Relaxed structures: PbMg3Se2Te2

In PbMg3Se2Te2, one Mg atom in 12 (site 1 of 3) was replaced by Cu, Ga or Ag. All runs used one cell of 32 atoms, in which the atoms and the lattice relaxed.

PbMg3Se2Te2 (R3m), relaxed in rSCAN (VASP):
{"group": "R3m", "cell": {"a": 4.137, "c": 41.218}, "sites": [["Mg", "3a", 0, 0, 0.0009], ["Mg", "3a", 0, 0, 0.4925], ["Mg", "3a", 0, 0, 0.7519], ["Pb", "3a", 0, 0, 0.2524], ["Se", "3a", 0, 0, 0.1233], ["Se", "3a", 0, 0, 0.6336], ["Te", "3a", 0, 0, 0.3775], ["Te", "3a", 0, 0, 0.8678]]}

Cu substituting for Mg (site 1 of 3) in PbMg3Se2Te2 (R3m), 1 in 12, spin-polarized, relaxed in PBE (VASP):
{"group": "R3m", "cell": {"a": 8.258, "c": 41.62}, "sites": [["Cu", "3a", 0, 0, 0.0069], ["Mg", "3a", 0, 0, 0.4944], ["Mg", "3a", 0, 0, 0.7537], ["Mg", "9b", 0.0025, 0.5013, 0.9988], ["Mg", "9b", 0.1677, 0.3355, 0.0859], ["Mg", "9b", 0.1679, 0.3357, 0.8264], ["Pb", "3a", 0, 0, 0.2559], ["Pb", "9b", 0.168, 0.3359, 0.5856], ["Se", "3a", 0, 0, 0.1223], ["Se", "3a", 0, 0, 0.6327], ["Se", "9b", 0.0063, 0.5031, 0.6338], ["Se", "9b", 0.167, 0.334, 0.4561], ["Te", "3a", 0, 0, 0.3772], ["Te", "3a", 0, 0, 0.867], ["Te", "9b", 0.0016, 0.5008, 0.8676], ["Te", "9b", 0.1693, 0.3385, 0.7091]]}

Ga substituting for Mg (site 1 of 3) in PbMg3Se2Te2 (R3m), 1 in 12, relaxed in PBE (VASP):
{"group": "R3m", "cell": {"a": 8.334, "c": 41.362}, "sites": [["Ga", "3a", 0, 0, 0.9958], ["Mg", "3a", 0, 0, 0.246], ["Mg", "3a", 0, 0, 0.5066], ["Mg", "9b", 0.0012, 0.5006, 0.2481], ["Mg", "9b", 0.0016, 0.5008, 0.5072], ["Mg", "9b", 0.1671, 0.3342, 0.3331], ["Pb", "3a", 0, 0, 0.7466], ["Pb", "9b", 0.0011, 0.5005, 0.7477], ["Se", "3a", 0, 0, 0.367], ["Se", "3a", 0, 0, 0.8773], ["Se", "9b", 0.0031, 0.5015, 0.3669], ["Se", "9b", 0.1668, 0.3337, 0.2102], ["Te", "3a", 0, 0, 0.1326], ["Te", "3a", 0, 0, 0.6227], ["Te", "9b", 0.0005, 0.5003, 0.1324], ["Te", "9b", 0.1684, 0.3369, 0.9562]]}

Ag substituting for Mg (site 1 of 3) in PbMg3Se2Te2 (R3m), 1 in 12, spin-polarized, relaxed in PBE (VASP):
{"group": "R3m", "cell": {"a": 8.29, "c": 41.767}, "sites": [["Ag", "3a", 0, 0, 0.0049], ["Mg", "3a", 0, 0, 0.4942], ["Mg", "3a", 0, 0, 0.7555], ["Mg", "9b", 0.0025, 0.5012, 0.9987], ["Mg", "9b", 0.1676, 0.3352, 0.0859], ["Mg", "9b", 0.1681, 0.3362, 0.8266], ["Pb", "3a", 0, 0, 0.2545], ["Pb", "9b", 0.1676, 0.3351, 0.5854], ["Se", "3a", 0, 0, 0.1223], ["Se", "3a", 0, 0, 0.6327], ["Se", "9b", 0.0008, 0.5004, 0.1234], ["Se", "9b", 0.1683, 0.3366, 0.966], ["Te", "3a", 0, 0, 0.3773], ["Te", "3a", 0, 0, 0.8672], ["Te", "9b", 0.007, 0.5035, 0.3772], ["Te", "9b", 0.1668, 0.3336, 0.2007]]}

Ag substituting for Mg (site 1 of 3) in PbMg3Se2Te2 (R3m), 1 in 12, spin-polarized, relaxed in rSCAN (VASP):
{"group": "R3m", "cell": {"a": 8.247, "c": 41.502}, "sites": [["Ag", "3a", 0, 0, 0.9958], ["Mg", "3a", 0, 0, 0.2446], ["Mg", "3a", 0, 0, 0.506], ["Mg", "9b", 0.0019, 0.501, 0.2475], ["Mg", "9b", 0.0029, 0.5015, 0.5068], ["Mg", "9b", 0.1679, 0.3358, 0.3343], ["Pb", "3a", 0, 0, 0.7456], ["Pb", "9b", 0.0017, 0.5009, 0.7479], ["Se", "3a", 0, 0, 0.3672], ["Se", "3a", 0, 0, 0.8776], ["Se", "9b", 0.0052, 0.5026, 0.3674], ["Se", "9b", 0.1669, 0.3337, 0.21], ["Te", "3a", 0, 0, 0.1327], ["Te", "3a", 0, 0, 0.6225], ["Te", "9b", 0.0007, 0.5003, 0.1326], ["Te", "9b", 0.1699, 0.3398, 0.9561]]}
